Relaxed structures: PdNiGe2

A uniaxial stress strained PdNiGe2 along [010]. Positive strain is tensile. Indices refer to the conventional cell of the ordered crystal (Pmn21). The atoms and the rest of the lattice relaxed, so that the only stress is the imposed one.

PdNiGe2 (Pmn21), +1% uniaxial strain along [010], relaxed in PBE (VASP):
{"group": "Pmn2_1", "cell": {"a": 3.478, "b": 5.733, "c": 6.123}, "sites": [["Ge", "2a", 0, 0.4452, 0.0799], ["Ge", "2a", 0, 0.9273, 0.4167], ["Ni", "2a", 0, 0.2506, 0.6912], ["Pd", "2a", 0, 0.7597, 0.8122]]}

PdNiGe2 (Pmn21), +2% uniaxial strain along [010], relaxed in PBE (VASP):
{"group": "Pmn2_1", "cell": {"a": 3.452, "b": 5.79, "c": 6.121}, "sites": [["Ge", "2a", 0, 0.4455, 0.0784], ["Ge", "2a", 0, 0.9278, 0.4178], ["Ni", "2a", 0, 0.2501, 0.6913], ["Pd", "2a", 0, 0.7597, 0.8125]]}

PdNiGe2 (Pmn21), +3% uniaxial strain along [010], relaxed in PBE (VASP):
{"group": "Pmn2_1", "cell": {"a": 3.428, "b": 5.847, "c": 6.115}, "sites": [["Ge", "2a", 0, 0.4461, 0.0773], ["Ge", "2a", 0, 0.9281, 0.4187], ["Ni", "2a", 0, 0.2494, 0.6913], ["Pd", "2a", 0, 0.7601, 0.8127]]}

PdNiGe2 (Pmn21), +3% uniaxial strain along [010], other dimensions held, relaxed in PBE (VASP):
{"group": "Pmn2_1", "cell": {"a": 3.519, "b": 5.847, "c": 6.108}, "sites": [["Ge", "2a", 0, 0.4459, 0.0804], ["Ge", "2a", 0, 0.9299, 0.4154], ["Ni", "2a", 0, 0.2486, 0.6922], ["Pd", "2a", 0, 0.7587, 0.8119]]}
